Crystal record: Be2Zn4Te3Se3 (Cm)

Be2Zn4Te3Se3 was modelled from Be2Zn4S3Se3 (Cm; itself made from ZnS by substitution) by replacing S by Te.

VASP relaxed the cell in PBEsol, with PBE PAW potentials (Be, Zn, Se, Te), a 450 eV cutoff, Gaussian smearing of 0.02 eV. That geometry also served for the hybrid HSE06@PBE (GPAW). A copy was also relaxed with the machine-learned potential PET-OMat-S.

Computing times, on virtual CPUs of a shared server
Method | k-points | One run
PBEsol (VASP) | 7×4×7 | not given
GLLB-SC (GPAW) | 7×4×7 | 7.1 min on 4 CPUs
HSE06@PBE (GPAW) | 4×2×4 | 8.7 min on 4 CPUs
PET-OMat-S | n/a | under 1 s on 1 CPU
One run is the wall time to compute the 12-atom cell from scratch, at fixed geometry with those k-points, plus any analysis of its bands, orbitals and charges, which differs between methods.

Spin-orbit coupling is left out of the properties listed below, though the crystal holds Te.

The crystal is monoclinic (Cm). Its primitive cell in extended XYZ format, in Å:
12
Lattice="0 4.032 0 -1.8696 0 7.8578 8.7946 -2.016 -0.0203" pbc="T T T"
Be 6.893 2.016 7.751
Be 2.399 2.016 2.604
Te 0.595 2.016 4.197
Te 6.955 2.016 1.537
Te 1.326 2.016 0.371
Zn 7.813 2.016 3.974
Zn 5.386 0 1.297
Zn 1.475 2.016 6.598
Zn 4.636 0 5.217
Se 3.564 0 2.929
Se 2.804 0 6.845
Se 6.03 2.016 5.648

Property | Method and value
Band gap (eV) | PBEsol gives 1.34, HSE06@PBE gives 2.28
Formation energy (eV/atom) | PBEsol gives −0.493, PET-OMat-S gives −0.537
Volume per atom (Å³) | PBEsol gives 23.21, PET-OMat-S gives 24.30
Bulk modulus (GPa) | PET-OMat-S gives 53
Harmonic-mean electron mass (m_e) | PBEsol gives 0.152
Harmonic-mean hole mass (m_e) | PBEsol gives 0.26

In PBEsol the gap is direct; the valence edge is mainly Te p.

At 0 K, PET-OMat-S finds no imaginary vibration in a supercell of 24 atoms.